Relaxed structures: MnFeAs2O6

In MnFeAs2O6, every As atom was replaced by P or Sb. Each began in the structure of MnFeAs2O6, and the atoms and the lattice relaxed within its symmetry.

MnFeAs2O6 (Cm), spin-polarized, unstable to distortion according to a learned potential, relaxed in PBE (Quantum ESPRESSO):
{"group": "Cm", "cell": {"a": 5.903, "b": 5.587, "c": 8.138, "beta": 95.15}, "sites": [["As", "2a", 0.4119, 0, 0.7922], ["As", "2a", 0.427, 0, 0.2906], ["Fe", "2a", 0.0344, 0, 0.9818], ["Mn", "2a", 0.07, 0, 0.4689], ["O", "2a", 0.1109, 0, 0.7011], ["O", "2a", 0.1139, 0, 0.2212], ["O", "4b", 0.3351, 0.2285, 0.9427], ["O", "4b", 0.3536, 0.2311, 0.443]]}

MnFeP2O6 (Cm), held on the lattice of MnFeAs2O6, spin-polarized, relaxed in PBE (Quantum ESPRESSO):
{"group": "Cm", "cell": {"a": 5.903, "b": 5.587, "c": 8.139, "beta": 95.15}, "sites": [["Fe", "2a", 0.0249, 0, 0.9838], ["Mn", "2a", 0.069, 0, 0.4699], ["O", "2a", 0.1246, 0, 0.7068], ["O", "2a", 0.1314, 0, 0.2225], ["O", "4b", 0.3398, 0.2192, 0.9339], ["O", "4b", 0.3613, 0.2194, 0.436], ["P", "2a", 0.3857, 0, 0.8023], ["P", "2a", 0.4078, 0, 0.3021]]}
